Relaxed structures: Sc3IrO6

One point defect at a time was put into Sc3IrO6: Sc vacancy; Ir vacancy (site 1 of 2); Ir vacancy (site 2 of 2). The perfect cell has 40 atoms. Its lattice was held, and the atoms relaxed.

Sc3IrO6 (R-3), relaxed in r2SCAN:
{"group": "R-3", "cell": {"a": 8.851, "c": 10.367}, "sites": [["Ir", "3a", 0, 0, 0], ["Ir", "3b", 0, 0, 0.5], ["O", "18f", 0.0212, 0.2148, 0.4011], ["O", "18f", 0.0275, 0.1861, 0.8694], ["Sc", "18f", 0.0425, 0.2666, 0.2057]]}

A neutral Sc vacancy in Sc3IrO6 (R-3), 40-atom cell, spin-polarized, relaxed in r2SCAN:
39
Lattice="4.4253 -2.555 6.9114 -4.4253 -2.555 6.9114 0 -5.1099 -6.9114" pbc="T T T"
O -1.017 -6.277 -2.845
O 1.761 -5.308 -2.796
O -0.722 -3.481 -2.721
Ir 0.022 -5.093 -1.718
O 0.905 -6.507 -0.658
O -1.759 -4.91 -0.658
O 1.052 -3.643 -0.684
Ir 4.395 -7.651 -0.018
Sc 0.775 -7.187 1.243
O -3.491 -6.42 1.339
Sc -2.171 -4.781 1.344
Sc 1.354 -3.384 1.339
O 0.574 -1.431 1.312
O 2.862 -7.448 1.36
Sc -2.269 -7.99 2.091
O -0.921 -6.325 2.11
O -0.581 -3.676 2.149
Sc 3.603 -5.645 2.162
O 1.52 -5.314 2.162
Sc -1.347 -1.699 2.158
Ir -0.006 -5.119 3.482
O -1.619 -5.143 4.538
O 1.03 -3.98 4.649
Sc 1.43 -8.571 4.841
O 0.582 -6.557 4.825
Sc -3.542 -4.531 4.806
Sc 2.174 -2.26 4.781
O -0.61 -8.816 5.524
Sc -1.38 -6.888 5.583
Sc 2.171 -5.425 5.611
O 3.443 -3.768 5.591
O -2.964 -2.774 5.551
O -1.044 -6.556 7.641
O 1.775 -5.283 7.644
O -0.701 -3.529 7.769
Ir -0.015 -5.107 8.661
O 0.717 -6.724 9.661
O -1.814 -4.947 9.654
O 1.058 -3.74 9.699

A neutral Sc vacancy in Sc3IrO6 (R-3), 40-atom cell, spin-polarized, relaxed in PBEsol:
39
Lattice="4.401 -2.5409 6.8852 -4.401 -2.5409 6.8852 0 -5.0818 -6.8852" pbc="T T T"
O -1.01 -6.252 -2.842
O 1.757 -5.269 -2.777
O -0.737 -3.45 -2.714
Ir 0.024 -5.048 -1.71
O 0.896 -6.475 -0.655
O -1.75 -4.878 -0.665
O 1.047 -3.61 -0.676
Sc 0.756 -7.155 1.235
O 2.858 -7.412 1.316
O -3.465 -6.403 1.306
Sc -2.166 -4.753 1.335
Sc 1.362 -3.373 1.337
O 0.575 -1.42 1.294
Sc -2.229 -7.955 2.085
O -0.929 -6.28 2.107
Sc 3.588 -5.612 2.148
O -0.574 -3.659 2.144
O 1.514 -5.293 2.161
Sc -1.347 -1.691 2.159
Ir -0.007 -5.095 3.464
O -1.605 -5.091 4.54
O 1.024 -3.953 4.634
Sc 1.434 -8.51 4.802
O 0.573 -6.522 4.8
Sc -3.529 -4.525 4.778
Sc 2.14 -2.242 4.77
O -0.602 -8.773 5.525
O -2.953 -2.759 5.542
Sc -1.379 -6.843 5.573
Sc 2.153 -5.394 5.592
O 3.42 -3.741 5.584
Ir 4.382 -2.534 6.862
O -1.042 -6.544 7.616
O 1.756 -5.254 7.622
O -0.704 -3.494 7.738
Ir -0.01 -5.089 8.644
O 0.722 -6.729 9.624
O -1.798 -4.924 9.627
O 1.054 -3.682 9.655

A neutral Ir vacancy (site 1 of 2) in Sc3IrO6 (R-3), 40-atom cell, spin-polarized, relaxed in r2SCAN:
{"group": "R-3", "cell": {"a": 8.851, "c": 20.734}, "sites": [["Ir", "3b", 0, 0, 0.5], ["Ir", "6c", 0, 0, 0.2488], ["O", "18f", 0.0209, 0.2022, 0.801], ["O", "18f", 0.0226, 0.2091, 0.2993], ["O", "18f", 0.0242, 0.1845, 0.5624], ["O", "18f", 0.0289, 0.1988, 0.0672], ["Sc", "18f", 0.0375, 0.2501, 0.9017], ["Sc", "18f", 0.0406, 0.2681, 0.3985]]}

A neutral Ir vacancy (site 1 of 2) in Sc3IrO6 (R-3), 40-atom cell, spin-polarized, relaxed in PBEsol:
{"group": "R-3", "cell": {"a": 8.802, "c": 20.656}, "sites": [["Ir", "3b", 0, 0, 0.5], ["Ir", "6c", 0, 0, 0.2491], ["O", "18f", 0.0208, 0.2029, 0.8009], ["O", "18f", 0.0221, 0.2096, 0.2994], ["O", "18f", 0.0245, 0.1844, 0.5623], ["O", "18f", 0.0292, 0.1982, 0.0672], ["Sc", "18f", 0.0382, 0.2508, 0.9013], ["Sc", "18f", 0.0407, 0.2689, 0.3984]]}

A neutral Ir vacancy (site 2 of 2) in Sc3IrO6 (R-3), 40-atom cell, spin-polarized, relaxed in r2SCAN:
{"group": "R-3", "cell": {"a": 8.851, "c": 20.734}, "sites": [["Ir", "3b", 0, 0, 0.5], ["Ir", "6c", 0, 0, 0.2451], ["O", "18f", 0.0135, 0.2039, 0.5488], ["O", "18f", 0.0271, 0.1841, 0.8181], ["O", "18f", 0.0284, 0.2472, 0.0511], ["O", "18f", 0.0303, 0.1855, 0.3069], ["Sc", "18f", 0.0425, 0.2712, 0.1445], ["Sc", "18f", 0.0514, 0.2718, 0.6493]]}

A neutral Ir vacancy (site 2 of 2) in Sc3IrO6 (R-3), 40-atom cell, spin-polarized, relaxed in PBEsol:
{"group": "R-3", "cell": {"a": 8.802, "c": 20.656}, "sites": [["Ir", "3b", 0, 0, 0.5], ["Ir", "6c", 0, 0, 0.2447], ["O", "18f", 0.0132, 0.204, 0.5486], ["O", "18f", 0.0274, 0.1845, 0.8183], ["O", "18f", 0.0288, 0.2478, 0.0508], ["O", "18f", 0.0305, 0.1853, 0.307], ["Sc", "18f", 0.0424, 0.2712, 0.1441], ["Sc", "18f", 0.0507, 0.2709, 0.6491]]}
